Relaxed structures: CaV2O5

In CaV2O5, one Ca atom in 4 was replaced by Li or Ir. All runs used one cell of 32 atoms, in which the atoms and the lattice relaxed.

CaV2O5 (P21/m), spin-polarized, relaxed in r2SCAN:
{"group": "P2_1/m", "cell": {"a": 4.929, "b": 3.571, "c": 11.315, "beta": 90.01}, "sites": [["Ca", "2e", 0.1522, 0.25, 0.25], ["O", "2e", 0.0589, 0.25, 0.6237], ["O", "2e", 0.059, 0.25, 0.8762], ["O", "2e", 0.4549, 0.75, 0.25], ["O", "2e", 0.4661, 0.25, 0.0744], ["O", "2e", 0.4661, 0.25, 0.4256], ["V", "2e", 0.3876, 0.25, 0.5966], ["V", "2e", 0.3877, 0.25, 0.9033]]}

CaV2O5 (P21/m), spin-polarized, relaxed in r2SCAN+rVV10:
{"group": "P2_1/m", "cell": {"a": 4.855, "b": 3.568, "c": 11.269, "beta": 90.01}, "sites": [["Ca", "2e", 0.1564, 0.75, 0.75], ["O", "2e", 0.047, 0.75, 0.1217], ["O", "2e", 0.0471, 0.75, 0.3783], ["O", "2e", 0.464, 0.25, 0.75], ["O", "2e", 0.4701, 0.75, 0.5747], ["O", "2e", 0.4702, 0.75, 0.9253], ["V", "2e", 0.3815, 0.75, 0.0957], ["V", "2e", 0.3816, 0.75, 0.4042]]}

Li substituting for Ca in CaV2O5 (P21/m), 1 in 4, spin-polarized, relaxed in r2SCAN:
32
Lattice="-3.5756 -0.0005 -4.8848 3.5756 -0.0005 -4.8848 0 -11.2847 -0.0008" pbc="T T T"
O 0.036 -5.643 -7.53
O 0.003 -9.301 -7.197
O 0.003 -1.985 -7.196
O -1.788 -0.001 -7.145
O 1.788 0 -7.15
V 0.024 -7.368 -6.796
V 0.024 -3.919 -6.796
Ca 0.003 0 -5.655
O 0.133 -7.129 -5.196
O 0.133 -4.158 -5.197
O -1.788 -9.851 -4.652
O -1.788 -1.432 -4.65
O 1.788 -9.851 -4.627
O 1.788 -1.435 -4.627
Ca 1.788 -5.643 -4.138
Li -1.788 -5.645 -3.59
V -1.788 -9.548 -3.033
V 1.788 -9.542 -3.01
V -1.788 -1.737 -3.031
V 1.788 -1.743 -3.01
O -1.788 -7.624 -2.61
O -0.036 -5.643 -2.646
O -1.788 -3.661 -2.611
O 1.788 -7.605 -2.543
O 1.788 -3.68 -2.542
O -0.003 -9.3 -2.312
O -0.003 -1.985 -2.311
V -0.024 -7.367 -1.911
V -0.024 -3.918 -1.911
Ca -0.003 0 -0.771
O -0.133 -7.128 -0.311
O -0.133 -4.157 -0.312

Li substituting for Ca in CaV2O5 (P21/m), 1 in 4, spin-polarized, relaxed in PBEsol (doubtful: it relaxed to a cell whose proportions differ from the given one's by over 8%):
32
Lattice="-3.5604 -0.0019 -4.8376 3.5604 -0.0019 -4.8376 0 -11.2645 -0.0042" pbc="T T T"
O 0.034 -5.636 -7.441
O 1.78 -11.266 -7.09
O 0.003 -9.282 -7.142
O 0.003 -1.988 -7.138
O -1.78 -0.003 -7.088
V 0.024 -7.351 -6.736
V 0.025 -3.921 -6.737
Ca 0.002 -0.001 -5.588
O 0.126 -7.108 -5.131
O 0.128 -4.162 -5.131
O -1.78 -9.84 -4.623
O 1.78 -9.839 -4.601
O -1.78 -1.418 -4.616
O 1.78 -1.428 -4.597
Ca 1.78 -5.634 -4.107
Li -1.78 -5.638 -3.601
V -1.78 -9.541 -2.997
V 1.78 -9.535 -2.978
V -1.78 -1.724 -2.992
V 1.78 -1.732 -2.974
O -1.78 -7.625 -2.581
O -0.034 -5.634 -2.603
O -1.78 -3.642 -2.583
O 1.78 -7.603 -2.516
O 1.78 -3.664 -2.515
O -0.003 -9.28 -2.304
O -0.003 -1.986 -2.301
V -0.024 -7.349 -1.898
V -0.025 -3.919 -1.899
Ca -0.002 0.001 -0.75
O -0.126 -7.106 -0.293
O -0.128 -4.16 -0.294

Li substituting for Ca in CaV2O5 (P21/m), 1 in 4, spin-polarized, relaxed in r2SCAN+rVV10:
32
Lattice="-3.574 -0.0004 -4.7916 3.574 -0.0004 -4.7916 0 -11.2441 -0.0006" pbc="T T T"
O 0.039 -5.623 -7.343
O 0.003 -9.268 -7.079
O 0.002 -1.976 -7.079
O -1.787 0 -7.059
O 1.787 0 -7.064
V 0.022 -7.349 -6.633
V 0.022 -3.896 -6.634
Ca 0.003 0 -5.568
O 0.119 -7.126 -5.028
O 0.12 -4.119 -5.029
O -1.787 -9.789 -4.628
O 1.787 -9.792 -4.604
O -1.787 -1.454 -4.627
O 1.787 -1.453 -4.604
Ca 1.787 -5.623 -4.036
Li -1.787 -5.626 -3.525
V -1.787 -9.499 -3.005
V 1.787 -9.496 -2.984
V -1.787 -1.744 -3.004
V 1.787 -1.748 -2.983
O -0.039 -5.622 -2.551
O -1.787 -7.592 -2.535
O 1.787 -7.573 -2.473
O -1.787 -3.652 -2.535
O 1.787 -3.672 -2.473
O -0.003 -9.268 -2.288
O -0.002 -1.976 -2.287
V -0.022 -7.349 -1.841
V -0.022 -3.896 -1.842
Ca -0.003 0 -0.777
O -0.119 -7.126 -0.236
O -0.12 -4.118 -0.238

Ir substituting for Ca in CaV2O5 (P21/m), 1 in 4, spin-polarized, relaxed in r2SCAN:
32
Lattice="-3.5489 0.0157 -5.0096 3.5489 0.0157 -5.0096 0 -11.1202 0.0338" pbc="T T T"
O 0.208 -5.421 -7.797
O -0.02 -9.168 -7.361
O 0.041 -2.028 -7.394
O 1.761 -0.052 -7.377
O -1.788 -0.023 -7.337
V 0.053 -7.227 -7.015
V 0.02 -3.858 -6.801
O 1.761 -3.818 -6.255
Ca -0.001 -11.095 -5.811
O 0.202 -6.96 -5.422
O -3.069 -4.142 -5.233
O -0.506 -4.142 -5.233
O -1.788 -1.393 -4.781
O -1.788 -9.749 -4.748
O 1.761 -9.736 -4.698
O 1.761 -1.421 -4.701
Ca 1.761 -5.473 -4.307
Ir -1.788 -4.696 -3.919
V -1.788 -1.787 -3.188
V -1.788 -9.445 -3.123
V 1.761 -9.4 -3.082
V 1.761 -1.776 -3.1
O -1.788 -7.573 -2.762
O -0.235 -5.437 -2.788
O 1.761 -7.41 -2.699
O 1.761 -3.676 -2.709
O -0.007 -9.184 -2.352
O -0.067 -2.044 -2.384
V -0.08 -7.243 -2.005
V -0.046 -3.874 -1.791
Ca -0.025 -11.111 -0.801
O -0.229 -6.976 -0.412

Ir substituting for Ca in CaV2O5 (P21/m), 1 in 4, spin-polarized, relaxed in PBEsol (doubtful: it relaxed to a cell whose proportions differ from the given one's by over 8%):
32
Lattice="-3.5254 -0.0366 -4.9026 3.5254 -0.0366 -4.9026 0 -11.2954 -0.0836" pbc="T T T"
O 0.237 -5.665 -7.697
O -0.024 -9.381 -7.268
O -0.07 -2.067 -7.232
O -1.776 -0.053 -7.168
O 1.749 -0.107 -7.124
V 0.057 -7.435 -6.936
V -0.014 -3.993 -6.861
O 1.749 -3.415 -6.515
Ca -0.039 -0.056 -5.617
O 0.224 -7.185 -5.34
O -3.101 -4.422 -5.284
O -0.451 -4.422 -5.284
O -1.776 -9.984 -4.702
O 1.749 -9.905 -4.696
O 1.749 -1.372 -4.638
O -1.776 -1.508 -4.536
Ca 1.749 -5.706 -4.255
Ir -1.776 -4.955 -3.994
V -1.776 -9.647 -3.077
V 1.749 -9.571 -3.081
V 1.749 -1.739 -3.036
V -1.776 -1.799 -2.893
O -1.776 -7.775 -2.753
O -0.264 -5.629 -2.794
O 1.749 -3.744 -2.809
O 1.749 -7.573 -2.681
O -0.003 -9.345 -2.366
O 0.044 -2.03 -2.33
V -0.084 -7.399 -2.033
V -0.012 -3.956 -1.958
Ca 0.013 -0.02 -0.715
O -0.251 -7.149 -0.438

Ir substituting for Ca in CaV2O5 (P21/m), 1 in 4, spin-polarized, relaxed in r2SCAN+rVV10:
32
Lattice="-3.5418 0.0156 -4.9604 3.5418 0.0156 -4.9604 0 -11.0765 0.0333" pbc="T T T"
O 0.203 -5.409 -7.694
O -0.019 -9.135 -7.299
O 0.041 -2.014 -7.334
O 1.758 -0.052 -7.338
O -1.784 -0.02 -7.292
V 0.049 -7.206 -6.917
V 0.021 -3.835 -6.723
O 1.758 -3.794 -6.169
Ca 0 -11.052 -5.767
O 0.189 -6.952 -5.319
O -3.066 -4.119 -5.156
O -0.502 -4.119 -5.156
O -1.784 -1.401 -4.781
O -1.784 -9.69 -4.742
O 1.758 -9.681 -4.692
O 1.758 -1.416 -4.692
Ca 1.758 -5.458 -4.252
Ir -1.784 -4.684 -3.855
V -1.784 -1.787 -3.184
V -1.784 -9.398 -3.114
V 1.758 -9.355 -3.072
V 1.758 -1.77 -3.09
O -1.784 -7.536 -2.716
O 1.758 -7.379 -2.655
O -0.23 -5.425 -2.734
O 1.758 -3.663 -2.68
O -0.068 -2.03 -2.374
O -0.007 -9.151 -2.339
V -0.076 -7.222 -1.956
V -0.048 -3.851 -1.763
Ca -0.027 -11.068 -0.807
O -0.216 -6.968 -0.358
